Monoclinic RbK2Tl3I6 from first principles

RbK2Tl3I6 was modelled from RbTlI2 (R-3m) by replacing 66.7% of the Rb by K in an ordered pattern.

We optimised the atoms and lattice with plane-wave r2SCAN in VASP, keeping the symmetry. For comparison we relaxed it with the hybrid HSE06 (VASP) and PBEsol (VASP).

Computing times, on virtual CPUs of a shared Intel Xeon server
Method | k-points | One run
r2SCAN (VASP) | 3×3×3 | 5.6 min on 2 CPUs
PBEsol (VASP) | 3×3×3 | 5.7 min on 1 CPU
TPSS (VASP) | 3×3×3 | 3.2 min on 6 CPUs
HSE06 (VASP) | 2×2×2 | 3.3 min on 16 CPUs
One run is the wall time to compute the 12-atom cell from scratch, at fixed geometry with those k-points, plus any analysis of its bands, orbitals and charges, which differs between methods. Semilocal runs correct the energies, forces and stresses of HSE06 (VASP) for a coarse k-mesh, and a single run's time leaves them out.

Spin-orbit coupling is left out of the properties listed below, though the crystal holds I and Tl. The formation energy's elemental references include the I2 molecule. The HSE06 k-mesh is coarse, which can put its gap about 0.05 eV off.

Property | Method and value
Band gap (eV) | r2SCAN gives 3.47, HSE06 gives 3.85, PBEsol gives 2.87
Formation energy (eV/atom) | r2SCAN gives −1.348, HSE06 gives −1.244, PBEsol gives −1.177
Volume per atom (Å³) | r2SCAN gives 45.39, HSE06 gives 46.46, PBEsol gives 43.03
Bulk modulus (GPa) | r2SCAN gives 14, PBEsol gives 15
Harmonic-mean electron mass (m_e) | r2SCAN gives 0.433, HSE06 gives 0.420, PBEsol gives 0.391
Harmonic-mean hole mass (m_e) | r2SCAN gives 1.18, HSE06 gives 1.20, PBEsol gives 1.11

In r2SCAN the gap is direct in this ordered cell; the valence edge is mainly I p and Tl s; the conduction edge is mainly Tl p and I s.

At 0 K, PBEsol finds no imaginary vibration at the zone centre.

The crystal is monoclinic (C2/m). Its primitive cell in extended XYZ format, in Å:
12
Lattice="7.5632 -4.3666 0.0005 -0.0029 8.7283 -0.0002 -2.5207 1.4553 8.253" pbc="T T T"
Rb 0 0 0
K 2.514 4.354 0
K 5.046 0.007 0
I 0.063 -0.036 6.185
I 2.459 4.329 6.15
I 5.041 0.067 6.15
I -0.001 5.75 2.103
I 2.58 1.488 2.103
I 4.98 -2.875 2.068
Tl 2.521 -1.456 4.127
Tl 5.055 2.933 4.127
Tl -0.016 2.883 4.127